Crystal record: HgSiF6 (R-3)

This crystal was derived from HgSnF6 (R-3) by replacing Sn by Si.

Structure relaxed by PBEsol in our DFT code. Relaxed separately: the hybrid HSE06 (our DFT code), the machine-learned potential PET-MAD-S 1.6 and r2SCAN (VASP).

Computing times, on virtual CPUs of a shared AMD EPYC server
Method | k-points | One run
PBEsol (our DFT code) | 6×6×6 | 18 s on 1 CPU
r2SCAN (VASP) | 6×6×6 | not given
SCAN+rVV10 (VASP) | 6×6×6 | not given
DD-r2SCANH (VASP) | 3×3×3 | not given
HSE06 (our DFT code) | 3×3×3 | 24 s on 1 CPU
RPA@r2SCAN (VASP) | n/a | not given
PET-MAD-S 1.6 | n/a | under 1 s on 1 CPU
One run is the wall time to compute the 8-atom cell from scratch, at fixed geometry with those k-points, plus any analysis of its bands, orbitals and charges, which differs between methods. One run of DD-r2SCANH (VASP) leaves out the run for its permittivity. Semilocal runs correct the energies, forces and stresses of HSE06 (our DFT code) for a coarse k-mesh, and a single run's time leaves them out. The RPA's time for a cell covers about twenty starts of its program, on the primitive cell and several k-meshes, which count as one run.

Spin-orbit coupling is left out of the properties listed below, though the crystal holds Hg. The HSE06 k-mesh is coarse, which can put its gap about 0.05 eV off.

Property | PBEsol | HSE06 | PET-MAD-S 1.6 | r2SCAN
Band gap (eV) | 3.05 | 5.31 | n/a | 3.67
Formation energy (eV/atom) | −2.523 | −2.650 | −2.750 | −2.728
Volume per atom (Å³) | 12.82 | 13.52 | 12.52 | 12.42
Mean static permittivity | 7.2 | n/a | n/a | n/a
Bulk modulus (GPa) | 25 | 20 | 31 | 32
Harmonic-mean electron mass (m_e) | 0.662 | 0.701 | n/a | 0.678
Harmonic-mean hole mass (m_e) | n/a | n/a | n/a | 2.66
Mean electronic permittivity | 2.53 | n/a | n/a | n/a
Shear modulus (GPa) | 14 | 14 | 12 | 15

In PBEsol the gap is indirect; the valence edge is mainly F p and Hg d; the conduction edge is mainly Hg s. The hybrid DD-r2SCANH in the program VASP disagrees on the band gap, giving 8.45 eV. LDA in the program GPAW disagrees on the volume per atom, giving 11.47 Å³.

At 0 K, PBEsol finds no imaginary vibration at the zone centre. The RPA's numerical error is about 5 meV per atom in a crystal with a clear gap and 15 in one without, or at times three times that, so it doesn't resolve smaller differences. In RPA@r2SCAN (VASP), at the PBEsol geometry and so with some strain energy, this crystal's formation energy from the elements is −2.652 eV/atom.

{"space_group": "R-3 (No. 148, hexagonal axes)", "abc_angstrom": [5.082, 5.082, 13.756], "angles": [90, 90, 120], "sites": [["F", "18f", 0.0539, 0.3982, 0.0955], ["Si", "3b", 0, 0, 0.5], ["Hg", "3a", 0, 0, 0]]}

Si has 6 F at 1.70 Å; Hg has 6 F at 2.31 Å.